Relaxed structures: CsLi2H3O3

In CsLi2H3O3, one O atom in 12 (site 2 of 3) was replaced by P, S or Se. All runs used one cell of 36 atoms, in which the atoms and the lattice relaxed.

CsLi2H3O3 (P21/m), relaxed in r2SCAN:
{"group": "P2_1/m", "cell": {"a": 6.309, "b": 5.294, "c": 6.353, "beta": 106.03}, "sites": [["Cs", "2e", 0.3435, 0.25, 0.2245], ["H", "2e", 0.1228, 0.75, 0.0311], ["H", "2e", 0.2319, 0.75, 0.3846], ["H", "2e", 0.4932, 0.75, 0.1599], ["Li", "4f", 0.1503, 0.0036, 0.684], ["O", "2e", 0.0981, 0.75, 0.4291], ["O", "2e", 0.1847, 0.75, 0.909], ["O", "2e", 0.3821, 0.25, 0.7111]]}

CsLi2H3O3 (P21/m), relaxed in PBEsol:
{"group": "P2_1/m", "cell": {"a": 6.091, "b": 5.31, "c": 6.226, "beta": 104.96}, "sites": [["Cs", "2e", 0.3396, 0.25, 0.2246], ["H", "2e", 0.1247, 0.75, 0.0408], ["H", "2e", 0.2469, 0.75, 0.3846], ["H", "2e", 0.4785, 0.75, 0.1523], ["Li", "4f", 0.1545, 0.0048, 0.6858], ["O", "2e", 0.1019, 0.75, 0.4246], ["O", "2e", 0.1926, 0.75, 0.9154], ["O", "2e", 0.3958, 0.25, 0.7113]]}

CsLi2H3O3 (P21/m), relaxed in r2SCAN+rVV10:
{"group": "P2_1/m", "cell": {"a": 6.192, "b": 5.277, "c": 6.274, "beta": 105.31}, "sites": [["Cs", "2e", 0.3416, 0.25, 0.2238], ["H", "2e", 0.1229, 0.75, 0.0366], ["H", "2e", 0.2401, 0.75, 0.3867], ["H", "2e", 0.4894, 0.75, 0.1582], ["Li", "4f", 0.1505, 0.0037, 0.6849], ["O", "2e", 0.1006, 0.75, 0.4275], ["O", "2e", 0.1857, 0.75, 0.9118], ["O", "2e", 0.3857, 0.25, 0.7109]]}

S substituting for O (site 2 of 3) in CsLi2H3O3 (P21/m), 1 in 12, relaxed in r2SCAN:
36
Lattice="4.6127 0 6.0296 -1.9462 5.4427 6.0224 -1.9462 -5.4427 6.0224" pbc="T T T"
H -0.01 1.229 2.987
O 0.645 1.279 3.699
O -0.933 -1.361 4.685
Li 0.38 -2.718 5.099
Li 0.38 -0.003 5.099
Li 0.424 2.62 5.055
O 1.902 -1.361 5.59
O 0.635 1.284 6.684
H -2.158 -4.15 6.929
H -2.158 1.428 6.929
Li 2.14 -0.005 6.999
O 3.52 1.227 7.307
H 0.05 -4.031 7.449
H 0.05 1.31 7.449
Cs -1.386 -1.361 8.047
Cs -0.987 4.082 8.08
O 2.068 -1.361 8.577
H -1.956 1.492 9.01
H 2.846 -1.361 9.225
H 1.347 -1.361 9.295
O -1.301 1.442 9.721
Cs 1.826 -4.198 10.093
Cs 1.826 1.476 10.093
O -2.869 -1.361 10.941
H 0.547 4.082 10.856
S 0.42 -1.361 11.145
H 2.775 -1.361 11.075
Li -1.522 0.102 11.077
H 2.808 4.082 11.328
O -1.311 1.438 12.707
Li 0.194 2.726 13.021
Li 0.272 -2.785 13.075
Li 0.272 0.064 13.075
O 1.574 1.494 13.33
O 0.038 -1.361 14.416
H 0.614 -1.361 15.194

S substituting for O (site 2 of 3) in CsLi2H3O3 (P21/m), 1 in 12, relaxed in PBEsol:
36
Lattice="4.5489 0 5.95 -1.856 5.4406 5.8944 -1.856 -5.4406 5.8944" pbc="T T T"
H 0.009 1.243 2.856
O 0.678 1.29 3.58
O -0.907 -1.36 4.554
Li 0.413 -2.721 4.985
Li 0.413 0.001 4.985
Li 0.422 2.608 4.959
O 1.945 -1.36 5.454
O 0.636 1.277 6.581
H -1.987 -4.123 6.745
H -1.987 1.403 6.745
Li 2.172 -0.014 6.887
Li 2.212 2.657 6.98
O 3.542 1.248 7.212
H 0.074 -4.015 7.382
H 0.074 1.294 7.382
Cs -1.296 -1.36 7.886
Cs -0.9 4.08 7.893
O 2.115 -1.36 8.425
H -1.847 1.477 8.75
H 1.37 -1.36 9.14
H 2.89 -1.36 9.141
O -1.178 1.43 9.475
Cs 1.84 -4.173 9.916
Cs 1.84 1.452 9.916
H 0.648 4.08 10.549
O -2.782 -1.36 10.681
H 2.73 -1.36 10.9
Li -1.434 0.112 10.854
S 0.484 -1.36 10.965
H 2.742 4.08 11.15
O -1.22 1.443 12.476
Li 0.316 2.735 12.782
Li 0.356 0.063 12.874
O 1.686 1.472 13.106
O 0.126 -1.36 14.228
H 0.726 -1.36 15.012

S substituting for O (site 2 of 3) in CsLi2H3O3 (P21/m), 1 in 12, relaxed in r2SCAN+rVV10:
36
Lattice="4.5787 0 5.9896 -1.8782 5.422 5.9413 -1.8782 -5.422 5.9413" pbc="T T T"
H 0.015 1.232 2.93
O 0.666 1.285 3.647
O -0.896 -1.356 4.62
Li 0.41 -2.71 5.041
Li 0.41 -0.001 5.041
Li 0.422 2.609 5.009
O 1.935 -1.356 5.51
O 0.644 1.271 6.631
H -2.035 -4.133 6.814
H -2.035 1.422 6.814
Li 2.165 -0.009 6.924
O 3.54 1.226 7.237
H 0.085 -4.005 7.418
H 0.085 1.294 7.418
Cs -1.301 -1.356 7.928
Cs -0.923 4.067 7.969
O 2.094 -1.356 8.477
H -1.864 1.479 8.871
H 2.869 -1.356 9.136
H 1.369 -1.356 9.197
O -1.212 1.426 9.588
Cs 1.869 -4.173 9.988
Cs 1.869 1.462 9.988
H 0.624 4.067 10.674
O -2.803 -1.356 10.804
S 0.464 -1.356 11.032
H 2.776 -1.356 10.969
Li -1.456 0.102 10.951
H 2.771 4.067 11.234
O -1.234 1.44 12.572
Li 0.35 -2.779 12.941
Li 0.35 0.068 12.941
Li 0.287 2.72 12.866
O 1.662 1.485 13.178
O 0.129 -1.356 14.28
H 0.703 -1.356 15.062

Se substituting for O (site 2 of 3) in CsLi2H3O3 (P21/m), 1 in 12, relaxed in r2SCAN (doubtful):
36
Lattice="4.5866 0 6.0505 -2.0514 5.4664 6.1298 -2.0514 -5.4664 6.1298" pbc="T T T"
H -0.059 1.219 3.038
O 0.58 1.282 3.765
O -0.964 -1.367 4.704
Li 0.338 -2.721 5.148
Li 0.338 -0.012 5.148
Li 0.332 2.601 5.127
O 1.858 -1.367 5.65
O 0.56 1.272 6.759
H -2.347 -4.122 7.055
Li 2.077 -0.013 7.064
H -2.347 1.389 7.055
Li 2.116 2.631 7.174
O 3.445 1.219 7.406
H -0.064 -4.021 7.492
H -0.064 1.288 7.492
Cs -1.559 -1.367 8.193
Cs -1.126 4.1 8.215
O 2.032 -1.367 8.63
H -2.11 1.514 9.168
H 1.292 -1.367 9.31
H 2.795 -1.367 9.307
O -1.472 1.452 9.894
Cs 1.729 -4.238 10.191
Cs 1.729 1.505 10.191
H 0.413 4.1 11.037
O -3.042 -1.367 11.143
H 2.735 -1.367 11.154
Se 0.33 -1.367 11.303
Li -1.719 0.132 11.257
H 2.714 4.1 11.445
O -1.492 1.461 12.889
Li 0.025 2.746 13.194
Li 0.065 0.102 13.304
O 1.393 1.514 13.536
O -0.173 -1.367 14.618
H 0.403 -1.367 15.395

Se substituting for O (site 2 of 3) in CsLi2H3O3 (P21/m), 1 in 12, relaxed in PBEsol:
36
Lattice="4.5103 0 5.9734 -1.9703 5.4642 6.0161 -1.9703 -5.4642 6.0161" pbc="T T T"
H -0.043 1.232 2.914
O 0.603 1.289 3.66
O -0.948 -1.366 4.586
Li 0.361 -2.724 5.046
Li 0.361 -0.008 5.046
Li 0.318 2.587 5.04
O 1.888 -1.366 5.528
O 0.553 1.264 6.665
H -2.188 -4.092 6.88
H -2.188 1.36 6.88
Li 2.1 -0.024 6.967
Li 2.1 2.63 7.104
O 3.457 1.241 7.312
H -0.055 -4.005 7.429
H -0.055 1.272 7.429
Cs -1.051 4.098 8.044
Cs -1.481 -1.366 8.065
O 2.075 -1.366 8.493
H -2.013 1.5 8.93
H 1.307 -1.366 9.16
H 2.834 -1.366 9.257
O -1.367 1.444 9.676
Cs 1.71 -4.215 10.024
Cs 1.71 1.483 10.024
H 0.492 4.098 10.758
O -2.976 -1.366 10.905
H 2.67 -1.366 10.997
Se 0.373 -1.366 11.139
Li -1.653 0.145 11.056
H 2.627 4.098 11.283
O -1.417 1.468 12.681
Li 0.129 2.756 12.983
Li 0.13 0.102 13.12
O 1.486 1.492 13.328
O -0.106 -1.366 14.444
H 0.485 -1.366 15.235

Se substituting for O (site 2 of 3) in CsLi2H3O3 (P21/m), 1 in 12, relaxed in r2SCAN+rVV10:
36
Lattice="4.5607 0 6.0022 -1.9645 5.4494 6.0238 -1.9645 -5.4494 6.0238" pbc="T T T"
H -0.028 1.22 2.97
O 0.61 1.287 3.698
O -0.916 -1.362 4.632
Li 0.376 -2.715 5.079
Li 0.376 -0.01 5.079
Li 0.336 2.592 5.066
O 1.905 -1.362 5.55
O 0.582 1.259 6.694
H -2.185 -4.117 6.916
H -2.185 1.392 6.916
Li 2.12 -0.017 6.969
Li 2.144 2.62 7.101
O 3.48 1.222 7.305
H -0.011 -3.994 7.455
H -0.011 1.269 7.455
Cs -1.444 -1.362 8.031
Cs -1.028 4.087 8.069
O 2.084 -1.362 8.506
H -1.992 1.505 8.994
H 1.338 -1.362 9.185
H 2.841 -1.362 9.196
O -1.355 1.438 9.722
Cs 1.788 -4.216 10.061
Cs 1.788 1.491 10.061
H 0.511 4.087 10.799
O -2.952 -1.362 10.965
H 2.75 -1.362 11.023
Se 0.387 -1.362 11.145
Li -1.629 0.133 11.09
H 2.688 4.087 11.32
O -1.383 1.466 12.718
Li 0.156 2.742 12.993
Li 0.18 0.105 13.125
O 1.515 1.503 13.329
O -0.04 -1.362 14.438
H 0.536 -1.362 15.219
